Crystal record: Zr4Si2CN (P-3m1)

Zr4Si2CN was modelled from Ti4Si2CN (P-3m1) by replacing Ti by Zr.

Structure relaxed by r2SCAN in our DFT code. Relaxed separately: PBEsol (our DFT code) and the machine-learned potential PET-MAD-S 1.6.

Computing times, on virtual CPUs of a shared AMD EPYC server
Method | k-points | One run
r2SCAN (our DFT code) | 14×14×3 | 40 s on 1 CPU
PBEsol (our DFT code) | 14×14×3 | 22 s on 1 CPU
r2SCAN+SOC (our DFT code) | 14×14×3 | 86 s on 1 CPU
r2SCAN-L (VASP) | 14×14×3 | not given
HSE06 (our DFT code) | 11×11×3 | 34 s on 6 CPUs
PET-MAD-S 1.6 | n/a | under 1 s on 1 CPU
One run is the wall time to compute the 8-atom cell from scratch, at fixed geometry with those k-points, plus any analysis of its bands, orbitals and charges, which differs between methods.

The formation energy's elemental references include diamond-cubic C. The resistivity is only the part that phonons cause in a perfect, ordered crystal, by the Boltzmann equation with harmonic phonons and no thermal expansion. In tests, half of 74 compounds measured 1.1 to 2 times r2SCAN's value, or 1.2 to 2.1 times PBEsol's, in part from their defects. A quarter measured more, carbides often several times as much, and a few about a third less than was computed. The mean over directions is the inverse of the mean conductivity, and is near a polycrystal's value.

The crystal is trigonal (P-3m1). Its primitive cell in fractional coordinates:
a, b, c = 3.293, 3.293, 13.492 Å; α, β, γ = 90°, 90°, 120°
C 0 0 0
N 0 0 0.5
Si 0.3333 0.6667 0.7483
Si 0.6667 0.3333 0.2517
Zr 0.3333 0.6667 0.0964
Zr 0.6667 0.3333 0.9036
Zr 0.3333 0.6667 0.4061
Zr 0.6667 0.3333 0.5939

Formation energy (eV/atom): r2SCAN gives −1.057, PBEsol gives −1.076, PET-MAD-S 1.6 gives −1.063
Volume per atom (Å³): r2SCAN gives 15.84, PBEsol gives 15.45, PET-MAD-S 1.6 gives 15.95
Resistivity from phonons at 300 K (mean over directions), in μΩ cm: PBEsol gives 25.1
Bulk modulus (GPa): PBEsol gives 170, PET-MAD-S 1.6 gives 149

It has no band gap in r2SCAN, and the states at the Fermi level are mainly Zr d. It has none in HSE06 either.

At 0 K, r2SCAN finds an imaginary vibration in a supercell of 400 atoms, which may only come from too few k-points, though PBEsol finds no imaginary vibration in a supercell of 400 atoms.